Computed properties of Ca2InCuP2 (P-6m2)

This crystal was derived from Ca2AuCuP2 (P-6m2) by replacing Au by In.

r2SCAN: meta-GGA DFT (our DFT code), gave the structure
HSE06: hybrid DFT (our DFT code), relaxed for itself
PBEsol: plane-wave DFT (our DFT code), relaxed for itself

Computing times, on virtual CPUs of a shared AMD EPYC server
Method | k-points | One run
r2SCAN (our DFT code) | 10×10×5 | 39 s on 1 CPU
PBEsol (our DFT code) | 10×10×5 | 26 s on 1 CPU
r2SCAN+SOC (our DFT code) | 10×10×5 | 79 s on 1 CPU
HSE06 (our DFT code) | 8×8×4 | 45 s on 4 CPUs
One run is the wall time to compute the 6-atom cell from scratch, at fixed geometry with those k-points, plus any analysis of its bands, orbitals and charges, which differs between methods.

A machine-learned potential finds that this structure, once disturbed, distorts and gains at least 234 meV per atom. The formation energy's elemental references include orthorhombic P. HSE06 tends to make a metal's bands too wide and its moments too large, so a GGA is often nearer to measurement. The density of states is a broadened average over interpolated bands, and can be 20% or more from the value at the Fermi level itself.

Formation energy (eV/atom): r2SCAN gives −0.602, HSE06 gives −0.538, PBEsol gives −0.531
Volume per atom (Å³): r2SCAN gives 21.60, HSE06 gives 21.94, PBEsol gives 20.86
Bulk modulus (GPa): PBEsol gives 57
Density of states at E_F (states/eV per atom): r2SCAN gives 0.39, HSE06 gives 0.33, PBEsol gives 0.47
Highest phonon at Γ (cm⁻¹): r2SCAN gives 352, HSE06 gives 341, PBEsol gives 354

It has no band gap in r2SCAN. It has none in HSE06 either. VdW-DF2 in the program VASP disagrees on the volume per atom, giving 23.62 Å³.

At 0 K, r2SCAN finds it unstable, with imaginary vibration at the zone centre (down to 169i cm⁻¹).

The crystal is hexagonal (P-6m2). Its primitive cell in JSON:
{"lattice_angstrom": [[2.1136, 0.0, 3.6609], [-4.2273, 0.0, 0.0], [0.0, -8.3749, 0.0]], "species": ["P", "P", "Ca", "Ca", "Cu", "In"], "fractional": [[0.3333, 0.6667, 0.5], [0.6667, 0.3333, 0.0], [0.0, 0.0, 0.2268], [0.0, 0.0, 0.7732], [0.3333, 0.6667, 0.0], [0.6667, 0.3333, 0.5]]}